Relaxed structures: RbAuTe

In RbAuTe, one Te atom in 8 was replaced by As, Sb or I. All runs used one cell of 24 atoms, in which the atoms and the lattice relaxed.

RbAuTe (P63/mmc), relaxed in r2SCAN (VASP):
{"group": "P6_3/mmc", "cell": {"a": 4.734, "c": 10.475}, "sites": [["Au", "2c", "1/3", "2/3", 0.25], ["Rb", "2a", 0, 0, 0], ["Te", "2d", "1/3", "2/3", 0.75]]}

RbAuTe (P63/mmc), relaxed in SG4 (VASP):
{"group": "P6_3/mmc", "cell": {"a": 4.681, "c": 10.433}, "sites": [["Au", "2c", "1/3", "2/3", 0.25], ["Rb", "2a", 0, 0, 0], ["Te", "2d", "1/3", "2/3", 0.75]]}

As substituting for Te in RbAuTe (P63/mmc), 1 in 8, spin-polarized, relaxed in r2SCAN (VASP):
{"group": "P-6m2", "cell": {"a": 9.343, "c": 10.599}, "sites": [["As", "1b", 0, 0, 0.5], ["Au", "1a", 0, 0, 0], ["Au", "1f", "2/3", "1/3", 0.5], ["Au", "3j", 0.5002, 0.0004, 0], ["Au", "3k", 0.1536, 0.3072, 0.5], ["Rb", "2h", "1/3", "2/3", 0.2544], ["Rb", "6n", 0.3279, 0.1639, 0.2556], ["Te", "1e", "2/3", "1/3", 0], ["Te", "3j", 0.1668, 0.3337, 0], ["Te", "3k", 0.0039, 0.502, 0.5]]}

As substituting for Te in RbAuTe (P63/mmc), 1 in 8, spin-polarized, relaxed in PBEsol (VASP):
{"group": "P-6m2", "cell": {"a": 9.253, "c": 10.524}, "sites": [["As", "1b", 0, 0, 0.5], ["Au", "1a", 0, 0, 0], ["Au", "1f", "2/3", "1/3", 0.5], ["Au", "3j", 0.5002, 0.0004, 0], ["Au", "3k", 0.1549, 0.3098, 0.5], ["Rb", "2h", "1/3", "2/3", 0.2532], ["Rb", "6n", 0.3278, 0.1639, 0.2544], ["Te", "1e", "2/3", "1/3", 0], ["Te", "3j", 0.1668, 0.3337, 0], ["Te", "3k", 0.0039, 0.5019, 0.5]]}

Sb substituting for Te in RbAuTe (P63/mmc), 1 in 8, spin-polarized, relaxed in r2SCAN (VASP):
{"group": "P-6m2", "cell": {"a": 9.411, "c": 10.63}, "sites": [["Au", "1a", 0, 0, 0], ["Au", "1f", "2/3", "1/3", 0.5], ["Au", "3j", 0.0001, 0.5, 0], ["Au", "3k", 0.1618, 0.3235, 0.5], ["Rb", "2h", "1/3", "2/3", 0.2526], ["Rb", "6n", 0.3324, 0.1662, 0.2514], ["Sb", "1b", 0, 0, 0.5], ["Te", "1e", "2/3", "1/3", 0], ["Te", "3j", 0.1668, 0.3336, 0], ["Te", "3k", 0.0015, 0.5007, 0.5]]}

Sb substituting for Te in RbAuTe (P63/mmc), 1 in 8, spin-polarized, relaxed in PBEsol (VASP):
{"group": "P-6m2", "cell": {"a": 9.316, "c": 10.55}, "sites": [["Au", "1a", 0, 0, 0], ["Au", "1f", "2/3", "1/3", 0.5], ["Au", "3j", 0, 0.5, 0], ["Au", "3k", 0.1627, 0.3255, 0.5], ["Rb", "2h", "1/3", "2/3", 0.2528], ["Rb", "6n", 0.3319, 0.166, 0.2516], ["Sb", "1b", 0, 0, 0.5], ["Te", "1e", "2/3", "1/3", 0], ["Te", "3j", 0.1668, 0.3336, 0], ["Te", "3k", 0.0014, 0.5007, 0.5]]}

I substituting for Te in RbAuTe (P63/mmc), 1 in 8, relaxed in r2SCAN (VASP):
{"group": "P-6m2", "cell": {"a": 9.657, "c": 10.321}, "sites": [["Au", "1a", 0, 0, 0], ["Au", "1f", "2/3", "1/3", 0.5], ["Au", "3j", 0.5006, 0.0012, 0], ["Au", "3k", 0.1943, 0.3887, 0.5], ["I", "1b", 0, 0, 0.5], ["Rb", "2h", "1/3", "2/3", 0.239], ["Rb", "6n", 0.3312, 0.1656, 0.248], ["Te", "1e", "2/3", "1/3", 0], ["Te", "3j", 0.1663, 0.3326, 0], ["Te", "3k", 0.5056, 0.0111, 0.5]]}

I substituting for Te in RbAuTe (P63/mmc), 1 in 8, relaxed in PBEsol (VASP):
{"group": "P-6m2", "cell": {"a": 9.502, "c": 10.261}, "sites": [["Au", "1a", 0, 0, 0], ["Au", "1f", "2/3", "1/3", 0.5], ["Au", "3j", 0.5002, 0.0004, 0], ["Au", "3k", 0.1847, 0.3694, 0.5], ["I", "1b", 0, 0, 0.5], ["Rb", "2h", "1/3", "2/3", 0.2435], ["Rb", "6n", 0.3333, 0.1667, 0.2468], ["Te", "1e", "2/3", "1/3", 0], ["Te", "3j", 0.1665, 0.333, 0], ["Te", "3k", 0.5043, 0.0085, 0.5]]}

I substituting for Te in RbAuTe (P63/mmc), 1 in 8, relaxed in SG4 (VASP):
{"group": "P-6m2", "cell": {"a": 9.495, "c": 10.308}, "sites": [["Au", "1a", 0, 0, 0], ["Au", "1f", "2/3", "1/3", 0.5], ["Au", "3j", 0.5002, 0.0003, 0], ["Au", "3k", 0.1844, 0.3688, 0.5], ["I", "1b", 0, 0, 0.5], ["Rb", "2h", "1/3", "2/3", 0.2434], ["Rb", "6n", 0.3339, 0.1669, 0.2466], ["Te", "1e", "2/3", "1/3", 0], ["Te", "3j", 0.1665, 0.333, 0], ["Te", "3k", 0.5042, 0.0084, 0.5]]}
